Relaxed structures: MnCoB2

Films of MnCoB2 with (100) faces were cut to different thicknesses. Each has the bulk's composition, and bare surfaces. Indices refer to the conventional cell of the ordered crystal (Pmn21). The in-plane lattice was held at the bulk's, and all atoms relaxed.

The (100) surface of MnCoB2 (Pmn21), 4.5 Å film, spin-polarized, relaxed in PBEsol (Quantum ESPRESSO):
12
Lattice="5.2196 0 0 0 3.9743 0 0 0 16.0098" pbc="T T F"
Mn 2.984 1.541 6.481
B 1.005 2.427 6.536
Co 0.409 0.442 6.614
B 3.797 3.538 6.559
B 4.159 0.536 8.005
B 1.469 1.46 8.005
Co 4.81 2.485 8.005
Mn 2.277 3.469 8.005
Co 0.409 0.442 9.396
Mn 2.984 1.541 9.528
B 1.005 2.427 9.473
B 3.797 3.538 9.451

The (100) surface of MnCoB2 (Pmn21), 6.0 Å film, spin-polarized, relaxed in PBEsol (Quantum ESPRESSO):
16
Lattice="5.2196 0 0 0 3.9743 0 0 0 17.5147" pbc="T T F"
Mn 3.013 1.539 6.457
B 0.982 2.441 6.565
B 3.841 3.527 6.564
Co 0.401 0.449 6.67
Mn 2.303 3.467 7.921
B 4.128 0.506 8.03
B 1.504 1.494 7.99
Co 4.794 2.474 8.036
Co 0.425 0.487 9.479
B 1.092 2.493 9.485
B 3.716 3.481 9.524
Mn 2.916 1.48 9.593
Co 4.819 2.436 10.844
B 4.238 0.453 10.95
B 1.379 1.54 10.951
Mn 2.207 3.526 11.058

The (100) surface of MnCoB2 (Pmn21), 7.5 Å film, spin-polarized, relaxed in PBEsol (Quantum ESPRESSO):
20
Lattice="5.2196 0 0 0 3.9743 0 0 0 19.0196" pbc="T T F"
Mn 3.005 1.538 6.468
B 0.967 2.431 6.547
Co 0.396 0.453 6.643
B 3.838 3.527 6.571
Mn 2.278 3.476 7.905
B 4.146 0.508 8.038
B 1.466 1.492 7.993
Co 4.807 2.48 8.054
Co 0.43 0.483 9.51
Mn 2.918 1.481 9.51
B 1.116 2.467 9.51
B 3.712 3.501 9.51
B 4.146 0.508 10.982
B 1.466 1.492 11.027
Co 4.807 2.48 10.966
Mn 2.278 3.476 11.115
Co 0.396 0.453 12.376
B 3.838 3.527 12.448
B 0.967 2.431 12.473
Mn 3.005 1.538 12.552

The (100) surface of MnCoB2 (Pmn21), 9.0 Å film, spin-polarized, relaxed in PBEsol (Quantum ESPRESSO):
24
Lattice="5.2196 0 0 0 3.9743 0 0 0 20.5245" pbc="T T F"
Mn 3.005 1.539 6.472
B 0.99 2.433 6.546
Co 0.405 0.448 6.631
B 3.832 3.528 6.564
Mn 2.286 3.476 7.926
B 4.157 0.505 8.025
B 1.464 1.488 7.995
Co 4.816 2.481 8.033
Co 0.421 0.492 9.523
Mn 2.944 1.49 9.499
B 1.096 2.467 9.516
B 3.754 3.497 9.511
B 4.123 0.479 11.008
B 1.466 1.51 11.014
Co 4.799 2.479 11.001
Mn 2.276 3.477 11.026
Co 0.404 0.494 12.491
B 1.062 2.492 12.499
B 3.755 3.475 12.529
Mn 2.934 1.489 12.598
Co 4.815 2.435 13.894
B 4.229 0.446 13.978
B 1.388 1.541 13.961
Mn 2.215 3.527 14.052
